Relaxed structures: Re3Ir

One point defect at a time was put into Re3Ir: Ir-on-Re antisite (site 1 of 2); Re vacancy (site 2 of 2); Ir vacancy. The perfect cell has 32 atoms. Its lattice was held, and the atoms relaxed.

Re3Ir (I4/mmm), relaxed in r2SCAN (VASP):
{"group": "I4/mmm", "cell": {"a": 3.875, "c": 7.752}, "sites": [["Ir", "2a", 0, 0, 0], ["Re", "2b", 0, 0, 0.5], ["Re", "4d", 0, 0.5, 0.25]]}

A neutral Ir-on-Re antisite (site 1 of 2) in Re3Ir (I4/mmm), 32-atom cell, relaxed in r2SCAN (VASP):
{"group": "P-4m2", "cell": {"a": 7.75, "c": 7.752}, "sites": [["Ir", "1b", 0.5, 0.5, 0], ["Ir", "4j", 0, 0.252, 0.7499], ["Ir", "4k", 0.2487, 0.5, 0.2495], ["Re", "1a", 0, 0, 0], ["Re", "1c", 0.5, 0.5, 0.5], ["Re", "1d", 0, 0, 0.5], ["Re", "2g", 0, 0.5, 0.4976], ["Re", "2g", 0, 0.5, 0], ["Re", "4h", 0.2486, 0.2486, 0], ["Re", "4i", 0.2503, 0.2503, 0.5], ["Re", "4j", 0, 0.2487, 0.2493], ["Re", "4k", 0.2517, 0.5, 0.7493]]}

A neutral Ir-on-Re antisite (site 1 of 2) in Re3Ir (I4/mmm), 32-atom cell, relaxed in PBEsol (VASP):
{"group": "P-4m2", "cell": {"a": 7.722, "c": 7.725}, "sites": [["Ir", "1b", 0.5, 0.5, 0], ["Ir", "4j", 0, 0.2518, 0.7499], ["Ir", "4k", 0.2488, 0.5, 0.2496], ["Re", "1a", 0, 0, 0], ["Re", "1c", 0.5, 0.5, 0.5], ["Re", "1d", 0, 0, 0.5], ["Re", "2g", 0, 0.5, 0.4978], ["Re", "2g", 0, 0.5, 0.9999], ["Re", "4h", 0.2488, 0.2488, 0], ["Re", "4i", 0.2503, 0.2503, 0.5], ["Re", "4j", 0, 0.2488, 0.2494], ["Re", "4k", 0.2516, 0.5, 0.7495]]}

A neutral Re vacancy (site 2 of 2) in Re3Ir (I4/mmm), 32-atom cell, relaxed in r2SCAN (VASP):
{"group": "P4/mmm", "cell": {"a": 7.75, "c": 7.752}, "sites": [["Ir", "1a", 0, 0, 0], ["Ir", "1c", 0.5, 0.5, 0], ["Ir", "2f", 0, 0.5, 0], ["Ir", "4k", 0.2523, 0.2523, 0.5], ["Re", "1d", 0.5, 0.5, 0.5], ["Re", "2e", 0, 0.5, 0.5], ["Re", "4j", 0.2493, 0.2493, 0], ["Re", "8s", 0, 0.2439, 0.2551], ["Re", "8t", 0.2518, 0.5, 0.2475]]}

A neutral Re vacancy (site 2 of 2) in Re3Ir (I4/mmm), 32-atom cell, relaxed in PBEsol (VASP):
{"group": "P4/mmm", "cell": {"a": 7.722, "c": 7.725}, "sites": [["Ir", "1a", 0, 0, 0], ["Ir", "1c", 0.5, 0.5, 0], ["Ir", "2f", 0, 0.5, 0], ["Ir", "4k", 0.2523, 0.2523, 0.5], ["Re", "1d", 0.5, 0.5, 0.5], ["Re", "2e", 0, 0.5, 0.5], ["Re", "4j", 0.2493, 0.2493, 0], ["Re", "8s", 0, 0.2443, 0.255], ["Re", "8t", 0.2512, 0.5, 0.2477]]}

A neutral Ir vacancy in Re3Ir (I4/mmm), 32-atom cell, relaxed in r2SCAN (VASP):
{"group": "P4/mmm", "cell": {"a": 7.75, "c": 7.752}, "sites": [["Ir", "1c", 0.5, 0.5, 0], ["Ir", "2f", 0, 0.5, 0], ["Ir", "4k", 0.2518, 0.2518, 0.5], ["Re", "1b", 0, 0, 0.5], ["Re", "1d", 0.5, 0.5, 0.5], ["Re", "2e", 0, 0.5, 0.5], ["Re", "4j", 0.2435, 0.2435, 0], ["Re", "8s", 0, 0.2468, 0.2465], ["Re", "8t", 0.2509, 0.5, 0.2505]]}

A neutral Ir vacancy in Re3Ir (I4/mmm), 32-atom cell, relaxed in PBEsol (VASP):
{"group": "P4/mmm", "cell": {"a": 7.722, "c": 7.725}, "sites": [["Ir", "1c", 0.5, 0.5, 0], ["Ir", "2f", 0, 0.5, 0], ["Ir", "4k", 0.2516, 0.2516, 0.5], ["Re", "1b", 0, 0, 0.5], ["Re", "1d", 0.5, 0.5, 0.5], ["Re", "2e", 0, 0.5, 0.5], ["Re", "4j", 0.244, 0.244, 0], ["Re", "8s", 0, 0.2469, 0.2465], ["Re", "8t", 0.2507, 0.5, 0.2505]]}
